Relaxed structures: SrTiO3

In SrTiO3, one Ti atom in 8 was replaced by P, Ce or Gd. All runs used one cell of 40 atoms, in which the atoms and the lattice relaxed.

P substituting for Ti in SrTiO3 (Pm-3m), 1 in 8, relaxed in PBEsol:
{"group": "Pm-3m", "cell": {"a": 7.719}, "sites": [["O", "6e", 0, 0, 0.2279], ["O", "6f", 0.2491, 0.5, 0.5], ["O", "12h", 0, 0.2476, 0.5], ["P", "1a", 0, 0, 0], ["Sr", "8g", 0.2497, 0.2497, 0.2497], ["Ti", "1b", 0.5, 0.5, 0.5], ["Ti", "3c", 0, 0.5, 0.5], ["Ti", "3d", 0, 0, 0.5]]}

P substituting for Ti in SrTiO3 (Pm-3m), 1 in 8, relaxed in r2SCAN:
{"group": "Pm-3m", "cell": {"a": 7.751}, "sites": [["O", "6e", 0, 0, 0.2269], ["O", "6f", 0.249, 0.5, 0.5], ["O", "12h", 0, 0.2474, 0.5], ["P", "1a", 0, 0, 0], ["Sr", "8g", 0.2493, 0.2493, 0.2493], ["Ti", "1b", 0.5, 0.5, 0.5], ["Ti", "3c", 0, 0.5, 0.5], ["Ti", "3d", 0, 0, 0.5]]}

Ce substituting for Ti in SrTiO3 (Pm-3m), 1 in 8, relaxed in PBEsol:
{"group": "Pm-3m", "cell": {"a": 7.917}, "sites": [["Ce", "1a", 0, 0, 0], ["O", "6e", 0, 0, 0.2671], ["O", "6f", 0.2519, 0.5, 0.5], ["O", "12h", 0, 0.2527, 0.5], ["Sr", "8g", 0.2564, 0.2564, 0.2564], ["Ti", "1b", 0.5, 0.5, 0.5], ["Ti", "3c", 0, 0.5, 0.5], ["Ti", "3d", 0, 0, 0.5]]}

Ce substituting for Ti in SrTiO3 (Pm-3m), 1 in 8, relaxed in r2SCAN:
{"group": "Pm-3m", "cell": {"a": 7.95}, "sites": [["Ce", "1a", 0, 0, 0], ["O", "6e", 0, 0, 0.2675], ["O", "6f", 0.252, 0.5, 0.5], ["O", "12h", 0, 0.2528, 0.5], ["Sr", "8g", 0.2563, 0.2563, 0.2563], ["Ti", "1b", 0.5, 0.5, 0.5], ["Ti", "3c", 0, 0.5, 0.5], ["Ti", "3d", 0, 0, 0.5]]}

Ce substituting for Ti in SrTiO3 (Pm-3m), 1 in 8, relaxed in HSE06:
{"group": "Pm-3m", "cell": {"a": 7.925}, "sites": [["Ce", "1a", 0, 0, 0], ["O", "6e", 0, 0, 0.2674], ["O", "6f", 0.2521, 0.5, 0.5], ["O", "12h", 0, 0.253, 0.5], ["Sr", "8g", 0.2566, 0.2566, 0.2566], ["Ti", "1b", 0.5, 0.5, 0.5], ["Ti", "3c", 0, 0.5, 0.5], ["Ti", "3d", 0, 0, 0.5]]}

Gd substituting for Ti in SrTiO3 (Pm-3m), 1 in 8, spin-polarized, relaxed in PBEsol:
{"group": "Pm-3m", "cell": {"a": 7.89}, "sites": [["Gd", "1a", 0, 0, 0], ["O", "6e", 0, 0, 0.2657], ["O", "6f", 0.2515, 0.5, 0.5], ["O", "12h", 0, 0.2523, 0.5], ["Sr", "8g", 0.2552, 0.2552, 0.2552], ["Ti", "1b", 0.5, 0.5, 0.5], ["Ti", "3c", 0, 0.5, 0.5], ["Ti", "3d", 0, 0, 0.5]]}

Gd substituting for Ti in SrTiO3 (Pm-3m), 1 in 8, spin-polarized, relaxed in r2SCAN:
{"group": "Pm-3m", "cell": {"a": 7.93}, "sites": [["Gd", "1a", 0, 0, 0], ["O", "6e", 0, 0, 0.2668], ["O", "6f", 0.2516, 0.5, 0.5], ["O", "12h", 0, 0.2526, 0.5], ["Sr", "8g", 0.2551, 0.2551, 0.2551], ["Ti", "1b", 0.5, 0.5, 0.5], ["Ti", "3c", 0, 0.5, 0.5], ["Ti", "3d", 0, 0, 0.5]]}
